Relaxed structures: Au9Ag2CuIn3

In Au9Ag2CuIn3, every Cu atom was replaced by Ni or Pd. Each began in the structure of Au9Ag2CuIn3, and the atoms and the lattice relaxed within its symmetry.

Au9Ag2CuIn3 (P3m1), unstable to distortion according to a learned potential, relaxed in PBE (GPAW):
{"group": "P3m1", "cell": {"a": 4.616, "c": 16.995}, "sites": [["Ag", "1c", "2/3", "1/3", 0.4482], ["Ag", "1c", "2/3", "1/3", 0.7741], ["Au", "1a", 0, 0, 0.3481], ["Au", "1a", 0, 0, 0.6494], ["Au", "1a", 0, 0, 0.9991], ["Au", "1b", "1/3", "2/3", 0.0624], ["Au", "1b", "1/3", "2/3", 0.4059], ["Au", "1b", "1/3", "2/3", 0.7134], ["Au", "1c", "2/3", "1/3", 0.2777], ["Au", "1c", "2/3", "1/3", 0.6067], ["Au", "1c", "2/3", "1/3", 0.9371], ["Cu", "1b", "1/3", "2/3", 0.5587], ["In", "1b", "1/3", "2/3", 0.2313], ["In", "1b", "1/3", "2/3", 0.877], ["In", "1c", "2/3", "1/3", 0.111]]}
